Relaxed structures: Sb

In pure Sb, every Sb atom was replaced by As, Sn or Bi. Each began in the structure of Sb, and the atoms and the lattice relaxed within its symmetry.

Sb (Pm-3m), unstable to distortion according to a learned potential, relaxed in RPBE (SIESTA):
{"group": "Pm-3m", "cell": {"a": 3.137}, "sites": [["Sb", "1a", 0, 0, 0]]}

As (Pm-3m), unstable to distortion according to a learned potential, relaxed in RPBE (SIESTA):
{"group": "Pm-3m", "cell": {"a": 2.776}, "sites": [["As", "1a", 0, 0, 0]]}

Sn (Pm-3m), unstable to distortion according to a learned potential, relaxed in RPBE (SIESTA):
{"group": "Pm-3m", "cell": {"a": 3.129}, "sites": [["Sn", "1a", 0, 0, 0]]}

Bi (Pm-3m), unstable to distortion according to a learned potential, relaxed in r2SCAN+D3(BJ) (GPAW):
{"group": "Pm-3m", "cell": {"a": 3.229}, "sites": [["Bi", "1a", 0, 0, 0]]}

Bi (Pm-3m), unstable to distortion according to a learned potential, relaxed in RPBE (SIESTA):
{"group": "Pm-3m", "cell": {"a": 3.311}, "sites": [["Bi", "1a", 0, 0, 0]]}
